Relaxed structures: NiZn2Cu4

In NiZn2Cu4, every Ni atom was replaced by Ru, Ir or Pt. Each began in the structure of NiZn2Cu4, and the atoms and the lattice relaxed within its symmetry.

NiZn2Cu4 (R3m), relaxed in r2SCAN:
{"group": "R3m", "cell": {"a": 2.565, "c": 43.877}, "sites": [["Cu", "3a", 0, 0, 0.1436], ["Cu", "3a", 0, 0, 0.4302], ["Cu", "3a", 0, 0, 0.717], ["Cu", "3a", 0, 0, 0.8569], ["Ni", "3a", 0, 0, 0.5691], ["Zn", "3a", 0, 0, 0.0019], ["Zn", "3a", 0, 0, 0.2814]]}

RuZn2Cu4 (R3m), relaxed in PBEsol:
{"group": "R3m", "cell": {"a": 2.606, "c": 44.171}, "sites": [["Cu", "3a", 0, 0, 0.1418], ["Cu", "3a", 0, 0, 0.4295], ["Cu", "3a", 0, 0, 0.7174], ["Cu", "3a", 0, 0, 0.8539], ["Ru", "3a", 0, 0, 0.569], ["Zn", "3a", 0, 0, 0.0036], ["Zn", "3a", 0, 0, 0.2849]]}

IrZn2Cu4 (R3m), relaxed in PBEsol:
{"group": "R3m", "cell": {"a": 2.636, "c": 43.818}, "sites": [["Cu", "3a", 0, 0, 0.1416], ["Cu", "3a", 0, 0, 0.4294], ["Cu", "3a", 0, 0, 0.7173], ["Cu", "3a", 0, 0, 0.8535], ["Ir", "3a", 0, 0, 0.5692], ["Zn", "3a", 0, 0, 0.0038], ["Zn", "3a", 0, 0, 0.2851]]}

PtZn2Cu4 (R3m), relaxed in PBEsol:
{"group": "R3m", "cell": {"a": 2.648, "c": 43.966}, "sites": [["Cu", "3a", 0, 0, 0.1474], ["Cu", "3a", 0, 0, 0.2824], ["Cu", "3a", 0, 0, 0.5707], ["Cu", "3a", 0, 0, 0.8589], ["Pt", "3a", 0, 0, 0.431], ["Zn", "3a", 0, 0, 0.7139], ["Zn", "3a", 0, 0, 0.9956]]}

PtZn2Cu4 (R3m), held on the lattice of NiZn2Cu4, relaxed in r2SCAN:
{"group": "R3m", "cell": {"a": 2.565, "c": 43.868}, "sites": [["Cu", "3a", 0, 0, 0.1477], ["Cu", "3a", 0, 0, 0.2826], ["Cu", "3a", 0, 0, 0.5709], ["Cu", "3a", 0, 0, 0.8591], ["Pt", "3a", 0, 0, 0.4308], ["Zn", "3a", 0, 0, 0.7132], ["Zn", "3a", 0, 0, 0.9957]]}

PtZn2Cu4 (R3m), held on the lattice of NiZn2Cu4, relaxed in PBEsol:
{"group": "R3m", "cell": {"a": 2.556, "c": 43.705}, "sites": [["Cu", "3a", 0, 0, 0.1409], ["Cu", "3a", 0, 0, 0.4291], ["Cu", "3a", 0, 0, 0.7173], ["Cu", "3a", 0, 0, 0.8524], ["Pt", "3a", 0, 0, 0.5692], ["Zn", "3a", 0, 0, 0.0042], ["Zn", "3a", 0, 0, 0.2868]]}
